Relaxed structures: SnReS4

In SnReS4, every S atom was replaced by Se or Te. Each began in the structure of SnReS4, and the atoms and the lattice relaxed within its symmetry.

SnReS4 (P-6m2), relaxed in rev-vdW-DF2 (VASP):
{"group": "P-6m2", "cell": {"a": 3.431, "c": 11.839}, "sites": [["Re", "1b", 0, 0, 0.5], ["S", "2g", 0, 0, 0.1393], ["S", "2h", "1/3", "2/3", 0.3806], ["Sn", "1c", "1/3", "2/3", 0]]}

SnReSe4 (P-6m2), unstable to distortion according to a learned potential, relaxed in rev-vdW-DF2 (VASP):
{"group": "P-6m2", "cell": {"a": 3.586, "c": 12.37}, "sites": [["Re", "1b", 0, 0, 0.5], ["Se", "2g", 0, 0, 0.1441], ["Se", "2h", "1/3", "2/3", 0.3774], ["Sn", "1c", "1/3", "2/3", 0]]}

SnReTe4 (P-6m2), unstable to distortion according to a learned potential, relaxed in rev-vdW-DF2 (VASP):
{"group": "P-6m2", "cell": {"a": 3.703, "c": 14.346}, "sites": [["Re", "1b", 0, 0, 0.5], ["Sn", "1c", "1/3", "2/3", 0], ["Te", "2g", 0, 0, 0.1541], ["Te", "2h", "1/3", "2/3", 0.3834]]}

SnReSe4 (P-6m2), held on the lattice of SnReS4, relaxed in rev-vdW-DF2 (VASP):
{"group": "P-6m2", "cell": {"a": 3.432, "c": 11.843}, "sites": [["Re", "1b", 0, 0, 0.5], ["Se", "2g", 0, 0, 0.1549], ["Se", "2h", "1/3", "2/3", 0.3679], ["Sn", "1c", "1/3", "2/3", 0]]}
